Relaxed structures: In3GaAsSb3

In In3GaAsSb3, every As atom was replaced by N or P. Each began in the structure of In3GaAsSb3, and the atoms and the lattice relaxed within its symmetry.

In3GaAsSb3 (Pm), relaxed in r2SCAN (VASP):
{"group": "Pm", "cell": {"a": 6.341, "b": 4.48, "c": 8.964, "beta": 90.1}, "sites": [["As", "1a", 0.7593, 0, 0.2622], ["Ga", "1a", 0.9895, 0, 0.487], ["In", "1a", 0.9929, 0, 0.0128], ["In", "1b", 0.4911, 0.5, 0.7414], ["In", "1b", 0.5249, 0.5, 0.2594], ["Sb", "1a", 0.759, 0, 0.7384], ["Sb", "1b", 0.2237, 0.5, 0.4914], ["Sb", "1b", 0.2598, 0.5, 0.0074]]}

In3GaAsSb3 (Pm), relaxed in PBEsol (VASP):
{"group": "Pm", "cell": {"a": 6.309, "b": 4.461, "c": 8.921, "beta": 90.09}, "sites": [["As", "1a", 0.759, 0, 0.2619], ["Ga", "1a", 0.9899, 0, 0.4871], ["In", "1a", 0.9926, 0, 0.0126], ["In", "1b", 0.491, 0.5, 0.7415], ["In", "1b", 0.5249, 0.5, 0.2594], ["Sb", "1a", 0.7591, 0, 0.7386], ["Sb", "1b", 0.2238, 0.5, 0.4914], ["Sb", "1b", 0.2596, 0.5, 0.0075]]}

In3GaNSb3 (Pm), relaxed in r2SCAN (VASP):
{"group": "Pm", "cell": {"a": 5.949, "b": 4.27, "c": 8.698, "beta": 90.36}, "sites": [["Ga", "1a", 0.9615, 0, 0.4459], ["In", "1a", 0.9635, 0, 0.0494], ["In", "1b", 0.4645, 0.5, 0.7422], ["In", "1b", 0.5906, 0.5, 0.264], ["N", "1a", 0.7646, 0, 0.2649], ["Sb", "1a", 0.7664, 0, 0.7364], ["Sb", "1b", 0.2236, 0.5, 0.4712], ["Sb", "1b", 0.2653, 0.5, 0.026]]}

In3GaNSb3 (Pm), relaxed in PBEsol (VASP):
{"group": "Pm", "cell": {"a": 5.927, "b": 4.234, "c": 8.648, "beta": 90.26}, "sites": [["Ga", "1a", 0.9609, 0, 0.4452], ["In", "1a", 0.9618, 0, 0.0491], ["In", "1b", 0.462, 0.5, 0.7423], ["In", "1b", 0.5938, 0.5, 0.2645], ["N", "1a", 0.7631, 0, 0.2649], ["Sb", "1a", 0.7681, 0, 0.7363], ["Sb", "1b", 0.2241, 0.5, 0.4699], ["Sb", "1b", 0.2663, 0.5, 0.0279]]}

In3GaPSb3 (Pm), relaxed in r2SCAN (VASP):
{"group": "Pm", "cell": {"a": 6.282, "b": 4.441, "c": 8.887, "beta": 90.17}, "sites": [["Ga", "1a", 0.9852, 0, 0.4802], ["In", "1a", 0.9888, 0, 0.0193], ["In", "1b", 0.4871, 0.5, 0.7413], ["In", "1b", 0.5362, 0.5, 0.26], ["P", "1a", 0.7595, 0, 0.2629], ["Sb", "1a", 0.7597, 0, 0.7382], ["Sb", "1b", 0.2233, 0.5, 0.4874], ["Sb", "1b", 0.2602, 0.5, 0.0107]]}

In3GaPSb3 (Pm), relaxed in PBEsol (VASP):
{"group": "Pm", "cell": {"a": 6.251, "b": 4.419, "c": 8.841, "beta": 90.15}, "sites": [["Ga", "1a", 0.9853, 0, 0.4798], ["In", "1a", 0.9884, 0, 0.0194], ["In", "1b", 0.487, 0.5, 0.7414], ["In", "1b", 0.5368, 0.5, 0.2602], ["P", "1a", 0.7589, 0, 0.2625], ["Sb", "1a", 0.7601, 0, 0.7383], ["Sb", "1b", 0.2234, 0.5, 0.4872], ["Sb", "1b", 0.2602, 0.5, 0.0111]]}

In3GaPSb3 (Pm), held on the lattice of In3GaAsSb3, relaxed in r2SCAN (VASP):
{"group": "Pm", "cell": {"a": 6.335, "b": 4.483, "c": 8.976, "beta": 90.09}, "sites": [["Ga", "1a", 0.9848, 0, 0.4799], ["In", "1a", 0.9895, 0, 0.0192], ["In", "1b", 0.4874, 0.5, 0.7414], ["In", "1b", 0.5355, 0.5, 0.2599], ["P", "1a", 0.7598, 0, 0.2627], ["Sb", "1a", 0.7592, 0, 0.7383], ["Sb", "1b", 0.2236, 0.5, 0.4879], ["Sb", "1b", 0.2602, 0.5, 0.0106]]}

In3GaPSb3 (Pm), held on the lattice of In3GaAsSb3, relaxed in PBEsol (VASP):
{"group": "Pm", "cell": {"a": 6.297, "b": 4.464, "c": 8.937, "beta": 90.08}, "sites": [["Ga", "1a", 0.9849, 0, 0.4796], ["In", "1a", 0.989, 0, 0.0194], ["In", "1b", 0.4874, 0.5, 0.7415], ["In", "1b", 0.536, 0.5, 0.2599], ["P", "1a", 0.7592, 0, 0.2624], ["Sb", "1a", 0.7597, 0, 0.7384], ["Sb", "1b", 0.2237, 0.5, 0.4878], ["Sb", "1b", 0.2601, 0.5, 0.0109]]}
